Computed properties of K2Mg2PAs (P4mm)

This crystal was derived from Na2Mg2PAs (P4mm) by replacing Na by K.

Structure relaxed by r2SCAN in the program VASP. Also run on that structure: the hybrid HSE06 (VASP).

Computing times, on virtual CPUs of a shared AMD EPYC server
Method | k-points | One run
r2SCAN (VASP) | 5×5×3 | 70 s on 1 CPU
SCAN (VASP) | 5×5×3 | 2.1 min on 1 CPU
HSE06 (VASP) | 4×4×2 | 2 min on 4 CPUs
One run is the wall time to compute the 6-atom cell from scratch, at fixed geometry with those k-points, plus any analysis of its bands, orbitals and charges, which differs between methods. Semilocal runs correct the energies, forces and stresses of HSE06 (VASP) for a coarse k-mesh, and a single run's time leaves them out.

The formation energy's elemental references include orthorhombic P. For the thermal conductivity, force constants were fitted to randomly displaced supercells, with k-meshes of their own, for the phonons' Boltzmann equation with three-phonon, four-phonon and isotope scattering. The crystal is perfect, ordered and at its 0 K volume, and conduction and scattering by electrons are left out. With r2SCAN or PBEsol, half of about 90 measured crystals came within a fifth and nine in ten within a factor of 2, not counting the softest and most anharmonic, for which no value is given. Where no program gave Born charges under r2SCAN, PBEsol's were used, which in eleven tests changed a value by up to 4%. A random alloy can conduct several times less than an ordered one, and tens of times less if its masses differ widely. A learned potential lacks long-range dipole forces, and is typically 10 to 25% from DFT. The HSE06 k-mesh is coarse, which can put its gap about 0.05 eV off.

data_K2Mg2PAs
_symmetry_space_group_name_H-M 'P4mm'
_symmetry_Int_Tables_number 99
_cell_length_a 4.494
_cell_length_b 4.494
_cell_length_c 7.662
_cell_angle_alpha 90
_cell_angle_beta 90
_cell_angle_gamma 90
loop_
_atom_site_label
_atom_site_fract_x
_atom_site_fract_y
_atom_site_fract_z
K1 0 0 0.9891
K2 0.5 0.5 0.2714
Mg1 0 0.5 0.6356
P1 0.5 0.5 0.8163
As1 0 0 0.4418

Band gap (eV): r2SCAN gives 2.02, HSE06 gives 2.21
Formation energy (eV/atom): r2SCAN gives −0.828
Volume per atom (Å³): r2SCAN gives 25.79
Mean lattice thermal conductivity at 300 K (W/(m K)): r2SCAN gives 4.16

In r2SCAN the gap is nearly direct; the valence edge is mainly As p and P p; the conduction edge is mainly P s and As s. vdW-DF3-opt2 typically makes a semiconductor's gap 1.2 eV too narrow. VdW-DF3-opt2 in the program Quantum ESPRESSO disagrees on the band gap, giving 1.35 eV. PBEsol+D3(BJ) in the program GPAW disagrees on the band gap, giving 1.39 eV.

At 0 K, r2SCAN finds no imaginary vibration at the zone centre.